ZrTa5C6 (C2/m)

The starting structure is that of TaC (Fm-3m), with 1/6 of the Ta replaced by Zr in one ordered arrangement.

How was it computed?
Structure relaxed by PBE in the program VASP. Relaxed separately: the machine-learned potential PET-MAD-S 1.6.

Computing times, on virtual CPUs of a shared server
Method | k-points | One run
PBE (VASP) | 8×8×5 | 3.7 min on 2 CPUs
r2SCAN (VASP) | 8×8×5 | 3.4 min on 8 CPUs
PET-MAD-S 1.6 | n/a | 1.1 s on 1 CPU
One run is the wall time to compute the 12-atom cell from scratch, at fixed geometry with those k-points, plus any analysis of its bands, orbitals and charges, which differs between methods.

The density of states is a broadened average over interpolated bands, and can be 20% or more from the value at the Fermi level itself. The formation energy's elemental references include diamond-cubic C.

Where are the atoms?
data_ZrTa5C6
_symmetry_space_group_name_H-M 'C2/m'
_symmetry_Int_Tables_number 12
_cell_length_a 10.083
_cell_length_b 4.513
_cell_length_c 6.38
_cell_angle_alpha 90
_cell_angle_beta 108.39
_cell_angle_gamma 90
loop_
_atom_site_label
_atom_site_fract_x
_atom_site_fract_y
_atom_site_fract_z
C1 0 0.5 0.5
C2 0.8308 0 0.1609
C3 0 0.5 0
C4 0.1695 0 0.3301
Zr1 0 0 0.5
Ta1 0 0 0
Ta2 0.6668 0 0.3327
Ta3 0.3345 0 0.1667

What does the calculation predict?
Property | PBE | PET-MAD-S 1.6
Formation energy (eV/atom) | −0.706 | −0.787
Volume per atom (Å³) | 11.48 | 11.40
Bulk modulus (GPa) | n/a | 247
Density of states within 0.4 eV of E_F (states/eV per atom) | 0.31 | n/a

It has no band gap in PBE, and the states at the Fermi level are mainly Ta d.

What is known of its stability?
At 0 K, PET-MAD-S 1.6 finds no imaginary vibration at the zone centre.